Orthorhombic V2HfMoO8 from first principles

The starting structure is that of VO2 (P4_2/mnm), with 1/4 of the V replaced by Mo and 1/4 of the V replaced by Hf in one ordered arrangement.

How was it computed?
We optimised the atoms and lattice with plane-wave PBE in VASP, keeping the symmetry. We then ran SCAN (VASP) and LDA (GPAW) on the result.

Computing times, on virtual CPUs of a shared server
Method | k-points | One run
PBE (VASP) | 7×7×5 | not given
LDA (GPAW) | 7×7×5 | 3.5 min on 8 CPUs
SCAN (VASP) | 7×7×5 | not given
HSE06 (VASP) | 4×4×3 | not given
One run is the wall time to compute the 12-atom cell from scratch, at fixed geometry with those k-points, plus any analysis of its bands, orbitals and charges, which differs between methods.

The density of states is a broadened average over interpolated bands, and can be 20% or more from the value at the Fermi level itself. The spins were started parallel, and another order may lie lower.

Where are the atoms?
The crystal is orthorhombic, Cmmm (No. 65), with a = 6.625 Å, b = 6.650 Å, c = 6.045 Å. Its sites are O 8n (0, 0.296, 0.238), 4g (0.202, 0, 0), 4h (0.185, 0, 1/2); V 4k (0, 0, 0.244); Mo 2b (0, 1/2, 0); Hf 2c (0, 1/2, 1/2).

What does the calculation predict?
Property | PBE | SCAN | LDA
Formation energy (eV/atom) | −2.494 | n/a | n/a
Spin moment per atom (μB) | 0.33 | 0.33 | 0.32
Volume per atom (Å³) | 11.10 | n/a | n/a
Density of states within 0.4 eV of E_F (states/eV per atom) | 0.48 | 0.35 | 0.56

It has no band gap in PBE, and the states at the Fermi level are mainly V d.